Tl2LiFeF6 (P-3m1)

This crystal was modelled from Rb2LiFeF6 (P-3m1; itself made from CsNiF3 by substitution) by replacing Rb by Tl.

The geometry is from PBE (Quantum ESPRESSO, 45 Ry cutoff) under symmetry constraints. Single-point runs followed with the hybrid HSEsol (VASP). Values from local-orbital PBE+U (SIESTA; U = 4.5 eV on Fe 3d) follow a separate relaxation.

Computing times, on virtual CPUs of a shared server
Method | k-points | One run
PBE (Quantum ESPRESSO) | 5×5×5 | 3.6 min on 2 CPUs
PBE+U (SIESTA) | 5×5×5 | not given
r2SCAN (VASP) | 5×5×5 | not given
HSEsol (VASP) | 3×3×3 | not given
One run is the wall time to compute the 10-atom cell from scratch, at fixed geometry with those k-points, plus any analysis of its bands, orbitals and charges, which differs between methods.

Spin-orbit coupling is left out of the properties listed below, though the crystal holds Tl. The spins were started parallel, and another order may lie lower.

{"space_group": "P-3m1 (No. 164)", "abc_angstrom": [6.056, 6.056, 5.158], "angles": [90, 90, 120], "sites": [["Li", "1a", 0, 0, 0], ["F", "6i", 0.1464, 0.2928, 0.2629], ["Fe", "1b", 0, 0, 0.5], ["Tl", "2d", 0.6667, 0.3333, 0.2204]]}

Property | Method and value
Band gap (eV) | PBE gives 1.63, HSEsol gives 4.31, PBE+U gives 3.25
Formation energy (eV/atom) | PBE gives −2.197
Spin moment per atom (μB) | PBE gives 0.50, HSEsol gives 0.50, PBE+U gives 0.50
Volume per atom (Å³) | PBE gives 16.38, PBE+U gives 16.29
Highest TO phonon at Γ (cm⁻¹) | PBE gives 542, PBE+U gives 577

In PBE the valence edge is mainly F p and Fe d; the conduction edge is mainly Fe d. In VASP, PBE gives a band gap of 1.47 eV.

At 0 K, PBE finds it unstable, with imaginary vibration at the zone centre (down to 28i cm⁻¹).